Crystal record: LuH2Se2Cl (P21/m)

LuH2Se2Cl was built from LuH2O2Cl (P21/m) by replacing O by Se.

We optimised the atoms and lattice with plane-wave HSE06 in our DFT code, keeping the symmetry. For comparison we relaxed it with r2SCAN (our DFT code) and the machine-learned potential MACE-MPA-0.

Computing times, on virtual CPUs of a shared AMD EPYC server
Method | k-points | One run
HSE06 (our DFT code) | 4×7×4 | 56 s on 6 CPUs
r2SCAN (our DFT code) | 4×7×4 | 84 s on 1 CPU
MGGAC (VASP) | 4×7×4 | not given
mBJ (VASP) | 4×7×4 | not given
ωB97X (VASP) | 2×4×2 | not given
MACE-MPA-0 | n/a | under 1 s on 1 CPU
One run is the wall time to compute the 12-atom cell from scratch, at fixed geometry with those k-points, plus any analysis of its bands, orbitals and charges, which differs between methods.

The cell's proportions changed by 23% as it relaxed.

data_LuH2Se2Cl
_symmetry_space_group_name_H-M 'P21/m'
_symmetry_Int_Tables_number 11
_cell_length_a 8.074
_cell_length_b 3.881
_cell_length_c 8.507
_cell_angle_alpha 90
_cell_angle_beta 104.1
_cell_angle_gamma 90
loop_
_atom_site_label
_atom_site_fract_x
_atom_site_fract_y
_atom_site_fract_z
H1 0.8461 0.25 0.1177
H2 0.2391 0.25 0.6585
Se1 0.6626 0.25 0.0392
Se2 0.3937 0.25 0.5975
Cl1 0.1533 0.75 0.2637
Lu1 0.3739 0.25 0.2242

Lu has 2 Cl at 2.71 and 6 Se at 2.86 to 3.14 Å.

Property | HSE06 | r2SCAN | MACE-MPA-0
Band gap (eV) | 2.76 | 2.12 | n/a
Formation energy (eV/atom) | −1.076 | −1.100 | −1.025
Volume per atom (Å³) | 21.54 | 20.40 | 20.34
Harmonic-mean electron mass (m_e) | n/a | 0.636 | n/a
Highest TO phonon at Γ (cm⁻¹) | 2427 | 2395 | 2270

In HSE06 the gap is direct. ωB97X typically makes a semiconductor's gap 4.2 eV too wide. The hybrid ωB97X in the program VASP disagrees on the band gap, giving 7.39 eV. LDA in the program VASP disagrees on the volume per atom, giving 18.05 Å³.

At 0 K, HSE06 finds no imaginary vibration at the zone centre, though PBEsol in our DFT code finds it unstable, with imaginary vibration at the zone centre (down to 115i cm⁻¹).